Relaxed structures: GeO2

Biaxial strain was applied to GeO2 in the (110) plane. Positive strain is tensile. The atoms and the rest of the lattice relaxed, so that the only stress is the imposed one.

GeO2 (P41212), -1.6% biaxial strain in the (110) plane, relaxed in PBEsol (VASP):
{"group": "C222_1", "cell": {"a": 6.931, "b": 7.109, "c": 7.07}, "sites": [["Ge", "4a", 0.1703, 0, 0], ["Ge", "4b", 0, 0.3258, 0.75], ["O", "8c", 0.0236, 0.1973, 0.9603], ["O", "8c", 0.1999, 0.4724, 0.711]]}

GeO2 (P41212), -0.8% biaxial strain in the (110) plane, relaxed in PBEsol (VASP):
{"group": "C222_1", "cell": {"a": 6.987, "b": 7.076, "c": 7.128}, "sites": [["Ge", "4a", 0.173, 0, 0], ["Ge", "4b", 0, 0.3251, 0.75], ["O", "8c", 0.0263, 0.1971, 0.959], ["O", "8c", 0.1984, 0.4718, 0.7093]]}

GeO2 (P41212), +0.8% biaxial strain in the (110) plane, relaxed in PBEsol (VASP):
{"group": "C222_1", "cell": {"a": 7.009, "b": 7.1, "c": 7.243}, "sites": [["Ge", "4a", 0.1763, 0.5, 0.5], ["Ge", "4b", 0, 0.178, 0.75], ["O", "8c", 0.0296, 0.3045, 0.5441], ["O", "8c", 0.1967, 0.0315, 0.7938]]}

GeO2 (P41212), +1.6% biaxial strain in the (110) plane, relaxed in PBEsol (VASP):
{"group": "C222_1", "cell": {"a": 6.976, "b": 7.156, "c": 7.3}, "sites": [["Ge", "4a", 0.177, 0.5, 0.5], ["Ge", "4b", 0, 0.1805, 0.75], ["O", "8c", 0.0303, 0.306, 0.5459], ["O", "8c", 0.1965, 0.034, 0.7952]]}

GeO2 (P41212), +1.6% biaxial strain in the (110) plane, other dimensions held, relaxed in PBEsol (VASP):
{"group": "C222_1", "cell": {"a": 7.043, "b": 7.156, "c": 7.3}, "sites": [["Ge", "4a", 0.179, 0.5, 0.5], ["Ge", "4b", 0, 0.1812, 0.75], ["O", "8c", 0.0328, 0.3069, 0.5464], ["O", "8c", 0.1947, 0.0351, 0.796]]}
